Computed properties of CaZrRh2In10 (Pmmm)

The starting structure is that of CeRhIn5 (P4/mmm), with Ce replaced by equal parts of Ca and Zr in one ordered arrangement.

PBE: plane-wave DFT (VASP), gave the structure
PET-MAD-S 1.6: machine-learned potential, relaxed for itself
r2SCAN: meta-GGA DFT (VASP), at the PBE geometry

Computing times, on virtual CPUs of a shared server
Method | k-points | One run
PBE (VASP) | 7×4×3 | 3.5 min on 6 CPUs
r2SCAN (VASP) | 7×4×3 | 2.9 min on 16 CPUs
PET-MAD-S 1.6 | n/a | under 1 s on 1 CPU
One run is the wall time to compute the 14-atom cell from scratch, at fixed geometry with those k-points, plus any analysis of its bands, orbitals and charges, which differs between methods.

The density of states is a broadened average over interpolated bands, and can be 20% or more from the value at the Fermi level itself. The k-mesh alone can make changes of about 3% in the density of states, so its trend here is hardly resolved.

{"space_group": "Pmmm (No. 47)", "abc_angstrom": [4.653, 7.425, 9.326], "angles": [90, 90, 90], "sites": [["Ca", "1c", 0, 0, 0.5], ["Zr", "1a", 0, 0, 0], ["Rh", "1e", 0, 0.5, 0], ["Rh", "1g", 0, 0.5, 0.5], ["In", "2s", 0.5, 0, 0.2473], ["In", "4u", 0, 0.298, 0.248], ["In", "2o", 0.5, 0.2953, 0], ["In", "2p", 0.5, 0.2999, 0.5]]}

At 0 K, PET-MAD-S 1.6 finds no imaginary vibration in a supercell of 56 atoms.

Method | Formation energy (eV/atom) | Volume per atom (Å³) | Bulk modulus (GPa) | Density of states within 0.4 eV of E_F (states/eV per atom)
PBE | −0.319 | 23.01 | n/a | 0.42
PET-MAD-S 1.6 | −0.447 | 22.33 | 68 | n/a
r2SCAN | n/a | n/a | n/a | 0.37

It has no band gap in PBE.